Relaxed structures: BaTiNi2Sb2

A uniaxial stress strained BaTiNi2Sb2 along [0001]. Positive strain is tensile. Indices refer to the conventional cell of the ordered crystal (R3m). The atoms and the rest of the lattice relaxed, so that the only stress is the imposed one.

BaTiNi2Sb2 (R3m), -2% uniaxial strain along [0001], relaxed in PBEsol (Quantum ESPRESSO):
{"group": "R3m", "cell": {"a": 4.282, "c": 24.645}, "sites": [["Ba", "3a", 0, 0, 0.2549], ["Ni", "3a", 0, 0, 0.3881], ["Ni", "3a", 0, 0, 0.8436], ["Sb", "3a", 0, 0, 0.0209], ["Sb", "3a", 0, 0, 0.4896], ["Ti", "3a", 0, 0, 0.7529]]}

BaTiNi2Sb2 (R3m), -1% uniaxial strain along [0001], relaxed in PBEsol (Quantum ESPRESSO):
{"group": "R3m", "cell": {"a": 4.271, "c": 24.897}, "sites": [["Ba", "3a", 0, 0, 0.2549], ["Ni", "3a", 0, 0, 0.3885], ["Ni", "3a", 0, 0, 0.8431], ["Sb", "3a", 0, 0, 0.0211], ["Sb", "3a", 0, 0, 0.4894], ["Ti", "3a", 0, 0, 0.7529]]}

BaTiNi2Sb2 (R3m), +1% uniaxial strain along [0001], relaxed in PBEsol (Quantum ESPRESSO):
{"group": "R3m", "cell": {"a": 4.249, "c": 25.4}, "sites": [["Ba", "3a", 0, 0, 0.255], ["Ni", "3a", 0, 0, 0.3892], ["Ni", "3a", 0, 0, 0.8423], ["Sb", "3a", 0, 0, 0.0215], ["Sb", "3a", 0, 0, 0.4888], ["Ti", "3a", 0, 0, 0.7531]]}

BaTiNi2Sb2 (R3m), +2% uniaxial strain along [0001], relaxed in PBEsol (Quantum ESPRESSO):
{"group": "R3m", "cell": {"a": 4.237, "c": 25.651}, "sites": [["Ba", "3a", 0, 0, 0.745], ["Ni", "3a", 0, 0, 0.158], ["Ni", "3a", 0, 0, 0.6104], ["Sb", "3a", 0, 0, 0.5115], ["Sb", "3a", 0, 0, 0.9783], ["Ti", "3a", 0, 0, 0.2468]]}

BaTiNi2Sb2 (R3m), +2% uniaxial strain along [0001], other dimensions held, relaxed in PBEsol (Quantum ESPRESSO):
{"group": "R3m", "cell": {"a": 4.26, "c": 25.651}, "sites": [["Ba", "3a", 0, 0, 0.255], ["Ni", "3a", 0, 0, 0.3897], ["Ni", "3a", 0, 0, 0.8416], ["Sb", "3a", 0, 0, 0.022], ["Sb", "3a", 0, 0, 0.4886], ["Ti", "3a", 0, 0, 0.7532]]}
